Relaxed structures: Pb2CdTe3

Films of Pb2CdTe3 with (001) faces were cut to different thicknesses. Each has the bulk's composition, and bare surfaces. Indices refer to the conventional cell of the ordered crystal (Immm). On the cubic axes of the simpler crystal in which Cd and Pb aren't told apart, (001) is of the type {110}. The in-plane lattice was held at the bulk's, and all atoms relaxed.

Pb2CdTe3 (Immm), relaxed in r2SCAN+rVV10:
{"group": "Immm", "cell": {"a": 4.468, "b": 6.417, "c": 13.37}, "sites": [["Cd", "2b", 0, 0.5, 0.5], ["Pb", "4j", 0, 0.5, 0.1684], ["Te", "2c", 0, 0, 0.5], ["Te", "4i", 0, 0, 0.1528]]}

The (001) surface of Pb2CdTe3 (Immm), 6.6 Å film, relaxed in r2SCAN:
6
Lattice="6.4665 0 0 0 4.4979 0 0 0 17.4773" pbc="T T F"
Pb 0 2.249 6.587
Te 3.233 2.249 6.741
Te 0 0 8.739
Cd 3.233 0 8.739
Te 3.233 2.249 10.736
Pb 0 2.249 10.891

The (001) surface of Pb2CdTe3 (Immm), 6.6 Å film, relaxed in PBEsol:
6
Lattice="6.3667 0 0 0 4.444 0 0 0 17.4773" pbc="T T F"
Pb 0 2.222 6.577
Te 3.183 2.222 6.796
Te 0 0 8.739
Cd 3.183 0 8.739
Te 3.183 2.222 10.681
Pb 0 2.222 10.9

The (001) surface of Pb2CdTe3 (Immm), 6.6 Å film, relaxed in r2SCAN+rVV10:
6
Lattice="6.4153 0 0 0 4.4682 0 0 0 17.4773" pbc="T T F"
Pb 0 2.234 6.581
Te 3.208 2.234 6.75
Te 0 0 8.739
Cd 3.208 0 8.739
Te 3.208 2.234 10.728
Pb 0 2.234 10.897

The (001) surface of Pb2CdTe3 (Immm), 13.2 Å film, relaxed in r2SCAN:
12
Lattice="6.4665 0 0 0 4.4979 0 0 0 24.1009" pbc="T T F"
Pb 0 2.249 6.568
Te 3.233 2.249 6.573
Cd 3.233 0 8.315
Te 0 0 8.608
Te 3.233 2.249 10.78
Pb 0 2.249 11.151
Pb 3.233 0 12.95
Te 0 0 13.321
Te 3.233 2.249 15.493
Cd 0 2.249 15.786
Te 0 0 17.528
Pb 3.233 0 17.533

The (001) surface of Pb2CdTe3 (Immm), 13.2 Å film, relaxed in PBEsol:
12
Lattice="6.3667 0 0 0 4.444 0 0 0 24.1009" pbc="T T F"
Pb 0 2.222 6.669
Te 3.183 2.222 6.717
Cd 3.183 0 8.475
Te 0 0 8.717
Te 3.183 2.222 10.772
Pb 0 2.222 11.146
Pb 3.183 0 12.955
Te 0 0 13.329
Te 3.183 2.222 15.384
Cd 0 2.222 15.626
Te 0 0 17.384
Pb 3.183 0 17.432

The (001) surface of Pb2CdTe3 (Immm), 13.2 Å film, relaxed in r2SCAN+rVV10:
12
Lattice="6.4153 0 0 0 4.4682 0 0 0 24.1009" pbc="T T F"
Pb 0 2.234 6.606
Te 3.208 2.234 6.628
Cd 3.208 0 8.393
Te 0 0 8.658
Te 3.208 2.234 10.777
Pb 0 2.234 11.143
Pb 3.208 0 12.958
Te 0 0 13.324
Te 3.208 2.234 15.443
Cd 0 2.234 15.708
Te 0 0 17.473
Pb 3.208 0 17.495

The (001) surface of Pb2CdTe3 (Immm), 19.9 Å film, relaxed in r2SCAN:
18
Lattice="6.4665 0 0 0 4.4979 0 0 0 30.7245" pbc="T T F"
Pb 0 2.249 6.534
Te 3.233 2.249 6.599
Cd 3.233 0 8.402
Te 0 0 8.587
Te 3.233 2.249 10.712
Pb 0 2.249 10.993
Pb 3.233 0 13.037
Te 0 0 13.279
Cd 0 2.249 15.362
Te 3.233 2.249 15.362
Te 0 0 17.446
Pb 3.233 0 17.688
Pb 0 2.249 19.731
Te 3.233 2.249 20.012
Te 0 0 22.137
Cd 3.233 0 22.322
Te 3.233 2.249 24.126
Pb 0 2.249 24.19

The (001) surface of Pb2CdTe3 (Immm), 19.9 Å film, relaxed in PBEsol:
18
Lattice="6.3667 0 0 0 4.444 0 0 0 30.7245" pbc="T T F"
Pb 0 2.222 6.66
Te 3.183 2.222 6.766
Cd 3.183 0 8.566
Te 0 0 8.714
Te 3.183 2.222 10.773
Pb 0 2.222 11.058
Pb 3.183 0 13.073
Te 0 0 13.323
Cd 0 2.222 15.362
Te 3.183 2.222 15.362
Te 0 0 17.402
Pb 3.183 0 17.651
Pb 0 2.222 19.666
Te 3.183 2.222 19.951
Te 0 0 22.011
Cd 3.183 0 22.159
Te 3.183 2.222 23.958
Pb 0 2.222 24.065

The (001) surface of Pb2CdTe3 (Immm), 19.9 Å film, relaxed in r2SCAN+rVV10:
18
Lattice="6.4153 0 0 0 4.4682 0 0 0 30.7245" pbc="T T F"
Pb 0 2.234 6.577
Te 3.208 2.234 6.658
Cd 3.208 0 8.474
Te 0 0 8.639
Te 3.208 2.234 10.74
Pb 0 2.234 11.016
Pb 3.208 0 13.054
Te 0 0 13.296
Cd 0 2.234 15.362
Te 3.208 2.234 15.362
Te 0 0 17.429
Pb 3.208 0 17.67
Pb 0 2.234 19.708
Te 3.208 2.234 19.985
Te 0 0 22.086
Cd 3.208 0 22.251
Pb 0 2.234 24.148
Te 3.208 2.234 24.066
